Relaxed structures: BaSrNbTiO6

Biaxial strain was applied to BaSrNbTiO6 in the (001) plane. Positive strain is tensile. The atoms and the rest of the lattice relaxed, so that the only stress is the imposed one.

BaSrNbTiO6 (P4mm), relaxed in PBEsol (VASP):
{"group": "P4mm", "cell": {"a": 4.001, "c": 7.989}, "sites": [["Ba", "1b", 0.5, 0.5, 0.74], ["Nb", "1a", 0, 0, 0.0037], ["O", "1a", 0, 0, 0.2509], ["O", "1a", 0, 0, 0.7492], ["O", "2c", 0, 0.5, 0.0063], ["O", "2c", 0, 0.5, 0.4915], ["Sr", "1b", 0.5, 0.5, 0.2654], ["Ti", "1a", 0, 0, 0.4953]]}

BaSrNbTiO6 (P4mm), -2.4% biaxial strain in the (001) plane, relaxed in PBEsol (VASP):
{"group": "P4mm", "cell": {"a": 3.905, "c": 8.11}, "sites": [["Ba", "1b", 0.5, 0.5, 0.7395], ["Nb", "1a", 0, 0, 0.004], ["O", "1a", 0, 0, 0.2508], ["O", "1a", 0, 0, 0.7498], ["O", "2c", 0, 0.5, 0.0066], ["O", "2c", 0, 0.5, 0.4914], ["Sr", "1b", 0.5, 0.5, 0.2654], ["Ti", "1a", 0, 0, 0.4946]]}

BaSrNbTiO6 (P4mm), -1.2% biaxial strain in the (001) plane, relaxed in PBEsol (VASP):
{"group": "P4mm", "cell": {"a": 3.953, "c": 8.047}, "sites": [["Ba", "1b", 0.5, 0.5, 0.7397], ["Nb", "1a", 0, 0, 0.0039], ["O", "1a", 0, 0, 0.2509], ["O", "1a", 0, 0, 0.7495], ["O", "2c", 0, 0.5, 0.0064], ["O", "2c", 0, 0.5, 0.4914], ["Sr", "1b", 0.5, 0.5, 0.2654], ["Ti", "1a", 0, 0, 0.495]]}

BaSrNbTiO6 (P4mm), +1.2% biaxial strain in the (001) plane, relaxed in PBEsol (VASP):
{"group": "P4mm", "cell": {"a": 4.049, "c": 7.936}, "sites": [["Ba", "1b", 0.5, 0.5, 0.7401], ["Nb", "1a", 0, 0, 0.0035], ["O", "1a", 0, 0, 0.2509], ["O", "1a", 0, 0, 0.749], ["O", "2c", 0, 0.5, 0.0061], ["O", "2c", 0, 0.5, 0.4915], ["Sr", "1b", 0.5, 0.5, 0.2657], ["Ti", "1a", 0, 0, 0.4956]]}

BaSrNbTiO6 (P4mm), +2.4% biaxial strain in the (001) plane, relaxed in PBEsol (VASP):
{"group": "P4mm", "cell": {"a": 4.097, "c": 7.888}, "sites": [["Ba", "1b", 0.5, 0.5, 0.7402], ["Nb", "1a", 0, 0, 0.0033], ["O", "1a", 0, 0, 0.251], ["O", "1a", 0, 0, 0.7488], ["O", "2c", 0, 0.5, 0.0059], ["O", "2c", 0, 0.5, 0.4915], ["Sr", "1b", 0.5, 0.5, 0.2661], ["Ti", "1a", 0, 0, 0.4958]]}

BaSrNbTiO6 (P4mm), +2.4% biaxial strain in the (001) plane, other dimensions held, relaxed in PBEsol (VASP):
{"group": "P4mm", "cell": {"a": 4.097, "c": 7.989}, "sites": [["Ba", "1b", 0.5, 0.5, 0.7401], ["Nb", "1a", 0, 0, 0.0035], ["O", "1a", 0, 0, 0.2504], ["O", "1a", 0, 0, 0.7495], ["O", "2c", 0, 0.5, 0.0057], ["O", "2c", 0, 0.5, 0.4915], ["Sr", "1b", 0.5, 0.5, 0.2667], ["Ti", "1a", 0, 0, 0.4953]]}
